Relaxed structures: MgZn4O5

One point defect at a time was put into MgZn4O5: Zn vacancy (site 3 of 4); Zn vacancy (site 4 of 4); O interstitial. The perfect cell has 30 atoms. Its lattice was held, and the atoms relaxed.

A neutral Zn vacancy (site 3 of 4) in MgZn4O5 (Cm), 30-atom cell, spin-polarized, relaxed in PBE (VASP):
29
Lattice="5.4182 -4.9145 -0.006 5.4182 4.9145 -0.006 -3.9482 0 6.958" pbc="T T T"
Zn 5.393 -1.625 0.007
Zn 5.393 1.625 0.007
O 7.372 -1.641 0.334
O 1.951 0 0.35
O 7.372 1.641 0.334
Zn 2.448 -1.629 1.402
Zn 7.853 0 1.382
Zn 2.448 1.629 1.402
O 4.363 -1.819 1.634
O 4.363 1.819 1.634
O -0.972 0 1.728
Zn 4.932 -3.266 2.79
Zn 4.932 3.266 2.79
O 1.475 -1.625 3.145
O 1.475 1.625 3.145
O 7.157 0 3.159
Mg 1.972 -3.266 4.143
Mg 1.972 3.266 4.143
Mg 1.963 0 4.159
O 3.942 -3.265 4.532
O 3.942 3.265 4.532
O 3.832 0 4.722
Zn 4.45 -1.625 5.549
Zn 4.45 1.625 5.549
Zn -0.999 0 5.562
O 1.003 -3.272 5.879
O 0.969 0 5.899
O 1.003 3.272 5.879
Zn 6.866 0 6.921

A neutral Zn vacancy (site 4 of 4) in MgZn4O5 (Cm), 30-atom cell, spin-polarized, relaxed in PBE (VASP):
29
Lattice="5.4182 -4.9145 -0.006 5.4182 4.9145 -0.006 -3.9482 0 6.958" pbc="T T T"
Zn 5.407 -4.899 0.007
Zn 5.407 -1.654 0.007
O 7.323 -1.459 0.228
O 1.905 -0.179 0.234
O 7.395 1.638 0.327
Zn 2.449 -1.626 1.398
Zn 7.867 -0.012 1.392
O 4.417 -4.9 1.741
O 4.417 -1.653 1.741
O 4.641 1.638 1.76
Zn 4.957 -3.276 2.8
Zn 4.941 0.001 2.759
Zn 4.941 3.275 2.759
O 6.92 -0.004 3.145
O 1.502 -1.634 3.151
O 1.362 1.638 3.363
Mg 1.944 -3.276 4.158
Mg 1.987 -0.007 4.156
Mg 1.987 3.283 4.156
O 3.894 -3.276 4.525
O 3.95 -0.003 4.495
O 3.95 3.28 4.495
Zn 4.423 1.638 5.536
Zn 4.433 -1.652 5.568
Zn -0.986 0.014 5.574
O 0.971 -3.276 5.898
O 0.98 -0.007 5.897
O 0.98 3.283 5.897
Zn 1.443 1.638 6.932

A neutral O interstitial in MgZn4O5 (Cm), 30-atom cell, relaxed in PBE (VASP):
31
Lattice="5.4182 -4.9145 -0.006 5.4182 4.9145 -0.006 -3.9482 0 6.958" pbc="T T T"
Zn 5.428 -1.574 0.014
O 7.388 -1.589 0.407
O 7.425 1.647 0.437
O 1.98 0.127 0.464
Zn 2.515 -1.57 1.368
Zn 7.88 0.016 1.479
Zn 2.474 1.743 1.526
O 4.45 -4.823 1.707
O 4.473 1.645 1.678
O 4.464 -1.564 1.751
Zn 5.128 3.351 2.52
Zn 4.913 -3.209 2.793
Zn 4.947 0.07 2.817
O 1.562 -1.58 3.14
O 6.908 0.043 3.212
O 1.418 1.679 3.207
O 3.886 2.806 3.933
Mg 1.971 -3.216 4.169
Mg 1.992 0.055 4.156
Mg 1.926 3.31 4.22
O 3.914 -3.183 4.533
O 3.929 0.011 4.547
O 3.682 3.525 5.27
Zn 4.414 -1.577 5.625
Zn -0.877 0.318 5.748
Zn 4.478 1.563 5.669
O 1.013 -3.199 5.898
O 1.062 0.065 5.898
O 0.944 3.334 5.953
Zn 1.513 -4.841 6.93
Zn 1.543 1.704 6.937
